Relaxed structures: Ga3Al2BAs6

One point defect at a time was put into Ga3Al2BAs6: Al vacancy (site 1 of 2); Ga vacancy (site 2 of 3). The perfect cell has 72 atoms. Its lattice was held, and the atoms relaxed.

Ga3Al2BAs6 (C2), relaxed in PBEsol:
{"group": "C2", "cell": {"a": 5.508, "b": 16.567, "c": 5.515, "beta": 90.02}, "sites": [["Al", "2a", 0, 0.9937, 0], ["Al", "2b", 0, 0.1683, 0.5], ["As", "4c", 0.2245, 0.9076, 0.2782], ["As", "4c", 0.2259, 0.759, 0.7217], ["As", "4c", 0.2489, 0.5833, 0.2381], ["B", "2b", 0, 0.8332, 0.5], ["Ga", "2a", 0, 0.3335, 0], ["Ga", "2a", 0, 0.674, 0], ["Ga", "2b", 0, 0.4974, 0.5]]}

Ga3Al2BAs6 (C2), relaxed in r2SCAN+D3(BJ)-ATM:
{"group": "C2", "cell": {"a": 5.5, "b": 16.535, "c": 5.506, "beta": 90.02}, "sites": [["Al", "2a", 0, 0.9942, 0], ["Al", "2b", 0, 0.1684, 0.5], ["As", "4c", 0.2255, 0.9081, 0.2763], ["As", "4c", 0.227, 0.7585, 0.7229], ["As", "4c", 0.2496, 0.5833, 0.2392], ["B", "2b", 0, 0.8333, 0.5], ["Ga", "2a", 0, 0.3334, 0], ["Ga", "2a", 0, 0.6735, 0], ["Ga", "2b", 0, 0.4974, 0.5]]}

A neutral Al vacancy (site 1 of 2) in Ga3Al2BAs6 (C2), 72-atom cell, relaxed in r2SCAN:
{"group": "C2", "cell": {"a": 16.564, "b": 16.592, "c": 12.354, "beta": 116.53}, "sites": [["Al", "2b", 0, 0.5049, 0.5], ["Al", "4c", 0.0825, 0.8316, 0.2465], ["Al", "4c", 0.0842, 0.3319, 0.7509], ["Al", "4c", 0.1657, 0.0059, 0.5006], ["Al", "4c", 0.1685, 0.5055, 0.0002], ["Al", "4c", 0.2488, 0.8326, 0.7505], ["As", "4c", 0.0229, 0.0899, 0.8709], ["As", "4c", 0.0286, 0.5912, 0.3617], ["As", "4c", 0.0435, 0.9161, 0.3793], ["As", "4c", 0.0439, 0.4172, 0.8809], ["As", "4c", 0.0441, 0.2417, 0.3609], ["As", "4c", 0.0454, 0.7397, 0.861], ["As", "4c", 0.1057, 0.9203, 0.1052], ["As", "4c", 0.1219, 0.7412, 0.6381], ["As", "4c", 0.1225, 0.243, 0.1391], ["As", "4c", 0.1267, 0.4171, 0.6229], ["As", "4c", 0.1363, 0.0916, 0.6405], ["As", "4c", 0.1382, 0.5913, 0.138], ["As", "4c", 0.1948, 0.0923, 0.3617], ["As", "4c", 0.1982, 0.5913, 0.8623], ["As", "4c", 0.2075, 0.9169, 0.8808], ["As", "4c", 0.2103, 0.4168, 0.3803], ["As", "4c", 0.212, 0.741, 0.3611], ["As", "4c", 0.2122, 0.2414, 0.8625], ["B", "4c", 0.0829, 0.1672, 0.2484], ["B", "4c", 0.0846, 0.6657, 0.7496], ["B", "4c", 0.2494, 0.1666, 0.751], ["Ga", "2a", 0, 0.3271, 0], ["Ga", "2a", 0, 0.6657, 0], ["Ga", "2b", 0, 0.1668, 0.5], ["Ga", "2b", 0, 0.8271, 0.5], ["Ga", "4c", 0.0797, 0.0043, 0.7563], ["Ga", "4c", 0.0834, 0.5025, 0.2497], ["Ga", "4c", 0.1631, 0.8282, 0.0016], ["Ga", "4c", 0.1633, 0.165, 0.9998], ["Ga", "4c", 0.1663, 0.666, 0.4995], ["Ga", "4c", 0.1669, 0.3267, 0.5006], ["Ga", "4c", 0.2403, 0.0013, 0.2415]]}

A neutral Al vacancy (site 1 of 2) in Ga3Al2BAs6 (C2), 72-atom cell, relaxed in PBEsol:
{"group": "C2", "cell": {"a": 16.525, "b": 16.567, "c": 12.327, "beta": 116.52}, "sites": [["Al", "2b", 0, 0.5051, 0.5], ["Al", "4c", 0.0827, 0.8324, 0.2451], ["Al", "4c", 0.0843, 0.3318, 0.751], ["Al", "4c", 0.1656, 0.0064, 0.501], ["Al", "4c", 0.1686, 0.506, 0.0002], ["Al", "4c", 0.2486, 0.833, 0.7509], ["As", "4c", 0.0209, 0.0883, 0.8737], ["As", "4c", 0.0279, 0.5916, 0.3607], ["As", "4c", 0.0434, 0.9162, 0.3793], ["As", "4c", 0.0439, 0.2405, 0.3593], ["As", "4c", 0.0439, 0.4171, 0.8816], ["As", "4c", 0.0454, 0.7394, 0.8603], ["As", "4c", 0.1007, 0.9235, 0.1002], ["As", "4c", 0.1218, 0.7408, 0.6387], ["As", "4c", 0.1227, 0.2423, 0.1396], ["As", "4c", 0.1272, 0.4169, 0.6228], ["As", "4c", 0.1368, 0.0918, 0.6422], ["As", "4c", 0.1388, 0.5918, 0.1387], ["As", "4c", 0.1944, 0.0927, 0.361], ["As", "4c", 0.1978, 0.5917, 0.8613], ["As", "4c", 0.207, 0.9169, 0.8819], ["As", "4c", 0.2102, 0.4167, 0.3807], ["As", "4c", 0.2122, 0.7407, 0.3601], ["As", "4c", 0.2128, 0.2412, 0.8624], ["B", "4c", 0.0831, 0.1668, 0.2478], ["B", "4c", 0.0847, 0.6658, 0.7495], ["B", "4c", 0.2494, 0.1667, 0.7512], ["Ga", "2a", 0, 0.3263, 0], ["Ga", "2a", 0, 0.6658, 0], ["Ga", "2b", 0, 0.1664, 0.5], ["Ga", "2b", 0, 0.8268, 0.5], ["Ga", "4c", 0.0792, 0.0048, 0.7577], ["Ga", "4c", 0.0834, 0.5024, 0.2496], ["Ga", "4c", 0.1621, 0.8284, 0.0028], ["Ga", "4c", 0.1629, 0.1645, 0.999], ["Ga", "4c", 0.1661, 0.6661, 0.499], ["Ga", "4c", 0.1664, 0.3257, 0.4999], ["Ga", "4c", 0.2393, 0.0009, 0.2407]]}

A neutral Al vacancy (site 1 of 2) in Ga3Al2BAs6 (C2), 72-atom cell, relaxed in r2SCAN+D3(BJ)-ATM:
{"group": "C2", "cell": {"a": 16.501, "b": 16.535, "c": 12.307, "beta": 116.52}, "sites": [["Al", "2b", 0, 0.5048, 0.5], ["Al", "4c", 0.0825, 0.8318, 0.2463], ["Al", "4c", 0.0842, 0.3319, 0.7509], ["Al", "4c", 0.1657, 0.006, 0.5008], ["Al", "4c", 0.1685, 0.5056, 0.0002], ["Al", "4c", 0.2487, 0.8327, 0.7505], ["As", "4c", 0.0226, 0.0895, 0.872], ["As", "4c", 0.0286, 0.5912, 0.3617], ["As", "4c", 0.0435, 0.9162, 0.3793], ["As", "4c", 0.0439, 0.4172, 0.8809], ["As", "4c", 0.044, 0.2415, 0.3606], ["As", "4c", 0.0453, 0.7397, 0.8609], ["As", "4c", 0.1045, 0.9209, 0.1041], ["As", "4c", 0.1219, 0.7412, 0.6381], ["As", "4c", 0.1227, 0.243, 0.1391], ["As", "4c", 0.1269, 0.4171, 0.623], ["As", "4c", 0.1362, 0.0915, 0.6409], ["As", "4c", 0.1382, 0.5913, 0.1379], ["As", "4c", 0.1948, 0.0923, 0.3618], ["As", "4c", 0.1982, 0.5913, 0.8622], ["As", "4c", 0.2074, 0.917, 0.881], ["As", "4c", 0.2103, 0.4168, 0.3802], ["As", "4c", 0.212, 0.741, 0.361], ["As", "4c", 0.2122, 0.2415, 0.8626], ["B", "4c", 0.083, 0.1671, 0.2481], ["B", "4c", 0.0846, 0.6657, 0.7495], ["B", "4c", 0.2494, 0.1666, 0.7511], ["Ga", "2a", 0, 0.327, 0], ["Ga", "2a", 0, 0.6657, 0], ["Ga", "2b", 0, 0.1668, 0.5], ["Ga", "2b", 0, 0.827, 0.5], ["Ga", "4c", 0.0795, 0.0044, 0.7568], ["Ga", "4c", 0.0834, 0.5024, 0.2497], ["Ga", "4c", 0.1629, 0.8282, 0.0018], ["Ga", "4c", 0.1632, 0.165, 0.9997], ["Ga", "4c", 0.1663, 0.666, 0.4994], ["Ga", "4c", 0.1668, 0.3266, 0.5004], ["Ga", "4c", 0.2399, 0.0012, 0.2413]]}

A neutral Ga vacancy (site 2 of 3) in Ga3Al2BAs6 (C2), 72-atom cell, relaxed in r2SCAN:
{"group": "C2", "cell": {"a": 16.564, "b": 16.592, "c": 12.354, "beta": 116.53}, "sites": [["Al", "2a", 0, 0.6717, 0], ["Al", "2b", 0, 0.1726, 0.5], ["Al", "4c", 0.0794, 0.0002, 0.7593], ["Al", "4c", 0.0834, 0.4982, 0.2497], ["Al", "4c", 0.1615, 0.1708, 0.9982], ["Al", "4c", 0.1669, 0.6721, 0.5003], ["Al", "4c", 0.242, 0.9974, 0.2447], ["As", "4c", 0.0289, 0.2596, 0.3618], ["As", "4c", 0.0292, 0.7567, 0.8609], ["As", "4c", 0.0343, 0.0804, 0.8938], ["As", "4c", 0.043, 0.5833, 0.3801], ["As", "4c", 0.0448, 0.9078, 0.3606], ["As", "4c", 0.0455, 0.4088, 0.8616], ["As", "4c", 0.1105, 0.9088, 0.1301], ["As", "4c", 0.1213, 0.0824, 0.6239], ["As", "4c", 0.124, 0.5829, 0.1192], ["As", "4c", 0.1244, 0.4084, 0.64], ["As", "4c", 0.1375, 0.759, 0.6378], ["As", "4c", 0.1385, 0.2602, 0.1387], ["As", "4c", 0.1955, 0.2582, 0.8623], ["As", "4c", 0.1964, 0.7579, 0.3616], ["As", "4c", 0.2082, 0.0841, 0.3805], ["As", "4c", 0.2094, 0.9088, 0.8623], ["As", "4c", 0.2124, 0.409, 0.3614], ["As", "4c", 0.2129, 0.5831, 0.8805], ["B", "4c", 0.0828, 0.8328, 0.2483], ["B", "4c", 0.0844, 0.3337, 0.7507], ["B", "4c", 0.2488, 0.8346, 0.7499], ["Ga", "2a", 0, 0.3338, 0], ["Ga", "2b", 0, 0.4932, 0.5], ["Ga", "2b", 0, 0.834, 0.5], ["Ga", "4c", 0.0812, 0.1699, 0.2467], ["Ga", "4c", 0.0851, 0.6684, 0.7502], ["Ga", "4c", 0.1639, 0.8341, 0.0001], ["Ga", "4c", 0.165, 0.9939, 0.501], ["Ga", "4c", 0.1676, 0.3335, 0.4998], ["Ga", "4c", 0.1684, 0.4934, 0.9994], ["Ga", "4c", 0.249, 0.1687, 0.7502]]}

A neutral Ga vacancy (site 2 of 3) in Ga3Al2BAs6 (C2), 72-atom cell, relaxed in PBEsol:
{"group": "C2", "cell": {"a": 16.525, "b": 16.567, "c": 12.327, "beta": 116.52}, "sites": [["Al", "2a", 0, 0.6725, 0], ["Al", "2b", 0, 0.173, 0.5], ["Al", "4c", 0.0791, 0.0007, 0.7613], ["Al", "4c", 0.0833, 0.4985, 0.2495], ["Al", "4c", 0.1597, 0.1704, 0.9968], ["Al", "4c", 0.1669, 0.6729, 0.4997], ["Al", "4c", 0.2408, 0.997, 0.244], ["As", "4c", 0.0283, 0.2597, 0.3605], ["As", "4c", 0.0291, 0.7574, 0.8602], ["As", "4c", 0.0318, 0.0776, 0.899], ["As", "4c", 0.0428, 0.5834, 0.3805], ["As", "4c", 0.0447, 0.9076, 0.3597], ["As", "4c", 0.0457, 0.4083, 0.861], ["As", "4c", 0.1064, 0.9103, 0.1269], ["As", "4c", 0.121, 0.0822, 0.6246], ["As", "4c", 0.124, 0.583, 0.1183], ["As", "4c", 0.1246, 0.408, 0.6408], ["As", "4c", 0.1382, 0.7595, 0.6386], ["As", "4c", 0.1391, 0.2605, 0.1393], ["As", "4c", 0.1948, 0.2586, 0.8618], ["As", "4c", 0.1954, 0.7589, 0.3597], ["As", "4c", 0.208, 0.0841, 0.3812], ["As", "4c", 0.2093, 0.9085, 0.8618], ["As", "4c", 0.2126, 0.4086, 0.3605], ["As", "4c", 0.2137, 0.5831, 0.8813], ["B", "4c", 0.0823, 0.8334, 0.2476], ["B", "4c", 0.0844, 0.3337, 0.7506], ["B", "4c", 0.2486, 0.8347, 0.75], ["Ga", "2a", 0, 0.3336, 0], ["Ga", "2b", 0, 0.4926, 0.5], ["Ga", "2b", 0, 0.834, 0.5], ["Ga", "4c", 0.0805, 0.1692, 0.2454], ["Ga", "4c", 0.0856, 0.6683, 0.7506], ["Ga", "4c", 0.1641, 0.8344, 0.001], ["Ga", "4c", 0.1647, 0.9935, 0.5015], ["Ga", "4c", 0.1677, 0.3333, 0.4996], ["Ga", "4c", 0.1685, 0.4929, 0.9992], ["Ga", "4c", 0.249, 0.1688, 0.7504]]}

A neutral Ga vacancy (site 2 of 3) in Ga3Al2BAs6 (C2), 72-atom cell, relaxed in r2SCAN+D3(BJ)-ATM:
{"group": "C2", "cell": {"a": 16.501, "b": 16.535, "c": 12.307, "beta": 116.52}, "sites": [["Al", "2a", 0, 0.6718, 0], ["Al", "2b", 0, 0.1726, 0.5], ["Al", "4c", 0.0793, 0.0002, 0.76], ["Al", "4c", 0.0834, 0.4983, 0.2497], ["Al", "4c", 0.1612, 0.1707, 0.9981], ["Al", "4c", 0.1669, 0.6722, 0.5001], ["Al", "4c", 0.2416, 0.9973, 0.2445], ["As", "4c", 0.0289, 0.2596, 0.3617], ["As", "4c", 0.0294, 0.7567, 0.8609], ["As", "4c", 0.0337, 0.0799, 0.8951], ["As", "4c", 0.0429, 0.5833, 0.3801], ["As", "4c", 0.0447, 0.9078, 0.3605], ["As", "4c", 0.0455, 0.4088, 0.8616], ["As", "4c", 0.1094, 0.9093, 0.1291], ["As", "4c", 0.1212, 0.0823, 0.6243], ["As", "4c", 0.124, 0.5829, 0.1191], ["As", "4c", 0.1246, 0.4084, 0.6401], ["As", "4c", 0.1375, 0.759, 0.6378], ["As", "4c", 0.1385, 0.2603, 0.1387], ["As", "4c", 0.1955, 0.2582, 0.8624], ["As", "4c", 0.1963, 0.758, 0.3613], ["As", "4c", 0.2081, 0.0841, 0.3807], ["As", "4c", 0.2093, 0.9088, 0.8624], ["As", "4c", 0.2124, 0.409, 0.3614], ["As", "4c", 0.213, 0.5831, 0.8806], ["B", "4c", 0.0827, 0.8329, 0.2481], ["B", "4c", 0.0845, 0.3338, 0.7507], ["B", "4c", 0.2487, 0.8347, 0.7499], ["Ga", "2a", 0, 0.3339, 0], ["Ga", "2b", 0, 0.4931, 0.5], ["Ga", "2b", 0, 0.834, 0.5], ["Ga", "4c", 0.0811, 0.1698, 0.2465], ["Ga", "4c", 0.0852, 0.6683, 0.7502], ["Ga", "4c", 0.1639, 0.8341, 0.0003], ["Ga", "4c", 0.1649, 0.9939, 0.5012], ["Ga", "4c", 0.1676, 0.3334, 0.4998], ["Ga", "4c", 0.1684, 0.4934, 0.9994], ["Ga", "4c", 0.249, 0.1687, 0.7502]]}
